Relaxed structures: Nb2Rh2InSb

One point defect at a time was put into Nb2Rh2InSb: Nb vacancy; Rh-on-In antisite; Rh-on-Sb antisite. The perfect cell has 24 atoms. Its lattice was held, and the atoms relaxed.

A neutral Nb vacancy in Nb2Rh2InSb (I-42d), 24-atom cell, relaxed in r2SCAN (VASP):
23
Lattice="-3.0809 -3.0809 -6.174 -3.0809 -3.0809 6.174 -6.1618 6.1618 0" pbc="T T T"
Rh -4.65 -1.529 -4.611
Rh -7.658 1.537 -4.617
In -9.243 0 -3.06
Nb -6.185 -0.03 -3.067
Nb -9.227 3.043 -3.112
In -3.081 0 -2.995
Rh -4.686 1.658 -1.61
Rh -7.638 4.504 -1.61
Rh -4.627 -4.564 -1.529
Rh -7.697 -1.598 -1.529
Nb -6.162 -3.081 0.018
Sb -3.073 -3.042 0.001
Nb -9.243 0 -0.026
In -6.149 0.012 -0.012
In -0.013 -0.012 -0.012
Sb -3.088 3.042 0.001
Nb -6.162 3.081 0.05
Rh -4.592 -1.552 1.563
Rh -7.746 1.544 1.557
Sb -9.243 0 3.039
Nb -3.058 -3.05 3.107
Nb -6.177 0.038 3.062
Sb -3.081 0 3.084

A neutral Nb vacancy in Nb2Rh2InSb (I-42d), 24-atom cell, relaxed in PBEsol (VASP):
23
Lattice="-3.0598 -3.0598 -6.1299 -3.0598 -3.0598 6.1299 -6.1196 6.1196 0" pbc="T T T"
Rh -4.606 -1.505 -4.559
Rh -7.611 1.522 -4.596
Nb -9.166 3.02 -3.082
In -9.179 0 -3.045
Nb -6.142 -0.028 -3.048
In -3.06 0 -2.952
Rh -4.661 1.655 -1.598
Rh -7.579 4.465 -1.598
Rh -4.597 -4.533 -1.519
Rh -7.642 -1.587 -1.519
Nb -6.12 -3.06 0.029
Sb -3.057 -3.009 0.002
Nb -9.179 0 -0.033
In -6.091 0.007 -0.008
In -0.028 -0.007 -0.008
Sb -3.063 3.009 0.002
Nb -6.12 3.06 0.03
Rh -7.688 1.537 1.534
Rh -4.573 -1.555 1.571
Sb -9.179 0 2.994
Nb -6.133 0.039 3.048
Nb -3.037 -3.032 3.082
Sb -3.06 0 3.051

A neutral Rh-on-In antisite in Nb2Rh2InSb (I-42d), 24-atom cell, spin-polarized, relaxed in r2SCAN (VASP):
24
Lattice="-3.0809 -3.0809 -6.174 -3.0809 -3.0809 6.174 -6.1618 6.1618 0" pbc="T T T"
Rh -4.694 -1.554 -4.633
Rh -7.643 1.537 -4.63
Sb -6.162 -3.081 -3.067
Nb -3.085 -3.048 -3.122
In -9.243 0 -3.081
Nb -6.134 -0.013 -3.052
Rh -4.62 1.593 -1.558
Rh -7.704 4.569 -1.558
Rh -4.622 -4.557 -1.53
Rh -7.701 -1.605 -1.53
Nb -3.081 0 -0.083
Nb -9.243 0 -0.034
In -6.165 0.004 -0.001
Sb -9.237 3.081 -0.002
Nb -6.162 3.081 0.026
Sb -3.086 3.08 -0.002
In -6.159 6.158 -0.001
Nb -6.162 -3.081 0.116
Rh -4.549 -1.527 1.541
Rh -7.761 1.544 1.544
Rh -6.162 -3.081 3.061
Nb -3.109 -3.068 3.122
Sb -9.243 0 3.075
Nb -6.158 -0.033 3.052

A neutral Rh-on-In antisite in Nb2Rh2InSb (I-42d), 24-atom cell, spin-polarized, relaxed in PBEsol (VASP) (doubtful):
24
Lattice="-3.0598 -3.0598 -6.1299 -3.0598 -3.0598 6.1299 -6.1196 6.1196 0" pbc="T T T"
Rh -4.674 -1.558 -4.612
Rh -7.592 1.524 -4.591
Nb -3.069 -3.025 -3.097
In -9.179 0 -3.053
Sb -6.12 -3.06 -3.035
Nb -6.087 -0.02 -3.03
Rh -4.585 1.581 -1.552
Rh -7.654 4.539 -1.552
Rh -4.591 -4.527 -1.512
Rh -7.648 -1.592 -1.512
Nb -3.06 0 -0.09
Nb -9.179 0 -0.025
In -6.124 0.009 -0.001
Sb -9.17 3.06 -0.002
Nb -6.12 3.06 0.023
Sb -3.069 3.06 -0.002
In -6.115 6.11 -0.001
Nb -6.12 -3.06 0.13
Rh -4.505 -1.502 1.518
Rh -7.707 1.536 1.539
Rh -6.12 -3.06 3.01
Nb -6.11 -0.034 3.033
Nb -3.092 -3.04 3.099
Sb -9.179 0 3.056

A neutral Rh-on-Sb antisite in Nb2Rh2InSb (I-42d), 24-atom cell, relaxed in r2SCAN (VASP):
24
Lattice="-3.0809 -3.0809 -6.174 -3.0809 -3.0809 6.174 -6.1618 6.1618 0" pbc="T T T"
Rh -4.677 -1.542 -4.629
Rh -7.645 1.54 -4.62
In -9.243 0 -3.068
Nb -6.177 0.016 -3.055
In -3.081 0 -3.086
Nb -9.221 3.08 -3.121
Rh -4.646 1.619 -1.564
Rh -7.678 4.543 -1.564
Rh -4.621 -4.566 -1.545
Rh -7.703 -1.596 -1.545
Nb -3.081 0 -0.051
Nb -6.162 -3.081 0.038
Sb -3.081 -3.081 -0.003
Nb -9.243 0 -0.02
In -6.164 -0.001 -0.003
Nb -6.162 3.081 0.065
Rh -4.565 -1.539 1.545
Rh -7.759 1.541 1.554
Rh -9.243 0 3.072
Nb -6.183 0.001 3.053
Sb -3.081 0 3.087
Nb -9.227 3.064 3.119
Sb -6.162 0 6.171
In -9.24 3.082 6.171

A neutral Rh-on-Sb antisite in Nb2Rh2InSb (I-42d), 24-atom cell, relaxed in PBEsol (VASP):
24
Lattice="-3.0598 -3.0598 -6.1299 -3.0598 -3.0598 6.1299 -6.1196 6.1196 0" pbc="T T T"
Rh -4.644 -1.53 -4.593
Rh -7.594 1.526 -4.592
Sb -6.12 -3.06 -3.063
In -3.06 0 -3.061
Nb -9.152 3.056 -3.096
In -9.179 0 -3.048
Nb -6.135 0.02 -3.037
Rh -4.613 1.606 -1.551
Rh -7.627 4.514 -1.551
Rh -4.587 -4.534 -1.532
Rh -7.652 -1.585 -1.532
In -6.119 -6.117 -0.002
Nb -6.12 -3.06 0.037
Sb -3.06 -3.056 -0.003
Nb -9.179 0 -0.014
In -6.12 -0.002 -0.002
Nb -3.06 0 -0.047
Sb -3.059 3.056 -0.003
Nb -6.12 3.06 0.054
Rh -4.535 -1.529 1.537
Rh -7.705 1.534 1.538
Rh -9.179 0 3.046
Nb -6.148 0.004 3.034
Nb -9.164 3.04 3.092
